Relaxed structures: PdCu3

In PdCu3, every Pd atom was replaced by Ni, Pt or Au. Each began in the structure of PdCu3, and the atoms and the lattice relaxed within its symmetry.

PdCu3 (Pm-3m), relaxed in PW91 (SIESTA):
{"group": "Pm-3m", "cell": {"a": 3.708}, "sites": [["Cu", "3c", 0, 0.5, 0.5], ["Pd", "1a", 0, 0, 0]]}

NiCu3 (Pm-3m), relaxed in PW91 (SIESTA):
{"group": "Pm-3m", "cell": {"a": 3.584}, "sites": [["Cu", "3c", 0, 0.5, 0.5], ["Ni", "1a", 0, 0, 0]]}

PtCu3 (Pm-3m), relaxed in PW91 (SIESTA):
{"group": "Pm-3m", "cell": {"a": 3.727}, "sites": [["Cu", "3c", 0, 0.5, 0.5], ["Pt", "1a", 0, 0, 0]]}

AuCu3 (Pm-3m), relaxed in PBE (VASP):
{"group": "Pm-3m", "cell": {"a": 3.782}, "sites": [["Au", "1a", 0, 0, 0], ["Cu", "3c", 0, 0.5, 0.5]]}

AuCu3 (Pm-3m), relaxed in PW91 (SIESTA):
{"group": "Pm-3m", "cell": {"a": 3.782}, "sites": [["Au", "1a", 0, 0, 0], ["Cu", "3c", 0, 0.5, 0.5]]}

AuCu3 (Pm-3m), held on the lattice of PdCu3, relaxed in PBE (VASP):
{"group": "Pm-3m", "cell": {"a": 3.722}, "sites": [["Au", "1a", 0, 0, 0], ["Cu", "3c", 0, 0.5, 0.5]]}

AuCu3 (Pm-3m), held on the lattice of PdCu3, relaxed in PBEsol (Quantum ESPRESSO):
{"group": "Pm-3m", "cell": {"a": 3.652}, "sites": [["Au", "1a", 0, 0, 0], ["Cu", "3c", 0, 0.5, 0.5]]}

AuCu3 (Pm-3m), held on the lattice of PdCu3, relaxed in r2SCAN (VASP):
{"group": "Pm-3m", "cell": {"a": 3.678}, "sites": [["Au", "1a", 0, 0, 0], ["Cu", "3c", 0, 0.5, 0.5]]}

AuCu3 (Pm-3m), held on the lattice of PdCu3, relaxed in PW91 (SIESTA):
{"group": "Pm-3m", "cell": {"a": 3.708}, "sites": [["Au", "1a", 0, 0, 0], ["Cu", "3c", 0, 0.5, 0.5]]}
